Relaxed structures: CrRh2Pb

Biaxial strain was applied to CrRh2Pb in the (001) plane. Positive strain is tensile. The atoms and the rest of the lattice relaxed, so that the only stress is the imposed one.

CrRh2Pb (I4/mmm), spin-polarized, relaxed in r2SCAN (VASP):
{"group": "I4/mmm", "cell": {"a": 4.167, "c": 7.347}, "sites": [["Cr", "2a", 0, 0, 0], ["Pb", "2b", 0, 0, 0.5], ["Rh", "4d", 0, 0.5, 0.25]]}

CrRh2Pb (I4/mmm), spin-polarized, relaxed in revTPSS (VASP):
{"group": "I4/mmm", "cell": {"a": 4.107, "c": 7.385}, "sites": [["Cr", "2a", 0, 0, 0], ["Pb", "2b", 0, 0, 0.5], ["Rh", "4d", 0, 0.5, 0.25]]}

CrRh2Pb (I4/mmm), -1% biaxial strain in the (001) plane, spin-polarized, relaxed in r2SCAN (VASP):
{"group": "I4/mmm", "cell": {"a": 4.125, "c": 7.43}, "sites": [["Cr", "2a", 0, 0, 0], ["Pb", "2b", 0, 0, 0.5], ["Rh", "4d", 0, 0.5, 0.25]]}

CrRh2Pb (I4/mmm), -1% biaxial strain in the (001) plane, spin-polarized, relaxed in PBEsol (VASP):
{"group": "I4/mmm", "cell": {"a": 4.044, "c": 7.462}, "sites": [["Cr", "2a", 0, 0, 0], ["Pb", "2b", 0, 0, 0.5], ["Rh", "4d", 0, 0.5, 0.25]]}

CrRh2Pb (I4/mmm), +1% biaxial strain in the (001) plane, spin-polarized, relaxed in r2SCAN (VASP):
{"group": "I4/mmm", "cell": {"a": 4.208, "c": 7.261}, "sites": [["Cr", "2a", 0, 0, 0], ["Pb", "2b", 0, 0, 0.5], ["Rh", "4d", 0, 0.5, 0.25]]}

CrRh2Pb (I4/mmm), +1% biaxial strain in the (001) plane, spin-polarized, relaxed in PBEsol (VASP):
{"group": "I4/mmm", "cell": {"a": 4.126, "c": 7.303}, "sites": [["Cr", "2a", 0, 0, 0], ["Pb", "2b", 0, 0, 0.5], ["Rh", "4d", 0, 0.5, 0.25]]}

CrRh2Pb (I4/mmm), +2% biaxial strain in the (001) plane, spin-polarized, relaxed in r2SCAN (VASP):
{"group": "I4/mmm", "cell": {"a": 4.25, "c": 7.176}, "sites": [["Cr", "2a", 0, 0, 0], ["Pb", "2b", 0, 0, 0.5], ["Rh", "4d", 0, 0.5, 0.25]]}

CrRh2Pb (I4/mmm), +2% biaxial strain in the (001) plane, spin-polarized, relaxed in PBEsol (VASP):
{"group": "I4/mmm", "cell": {"a": 4.166, "c": 7.22}, "sites": [["Cr", "2a", 0, 0, 0], ["Pb", "2b", 0, 0, 0.5], ["Rh", "4d", 0, 0.5, 0.25]]}

CrRh2Pb (I4/mmm), +2% biaxial strain in the (001) plane, spin-polarized, relaxed in revTPSS (VASP):
{"group": "I4/mmm", "cell": {"a": 4.189, "c": 7.218}, "sites": [["Cr", "2a", 0, 0, 0], ["Pb", "2b", 0, 0, 0.5], ["Rh", "4d", 0, 0.5, 0.25]]}

CrRh2Pb (I4/mmm), +2% biaxial strain in the (001) plane, other dimensions held, spin-polarized, relaxed in r2SCAN (VASP):
{"group": "I4/mmm", "cell": {"a": 4.25, "c": 7.347}, "sites": [["Cr", "2a", 0, 0, 0], ["Pb", "2b", 0, 0, 0.5], ["Rh", "4d", 0, 0.5, 0.25]]}

CrRh2Pb (I4/mmm), +2% biaxial strain in the (001) plane, other dimensions held, spin-polarized, relaxed in PBEsol (VASP):
{"group": "I4/mmm", "cell": {"a": 4.166, "c": 7.384}, "sites": [["Cr", "2a", 0, 0, 0], ["Pb", "2b", 0, 0, 0.5], ["Rh", "4d", 0, 0.5, 0.25]]}
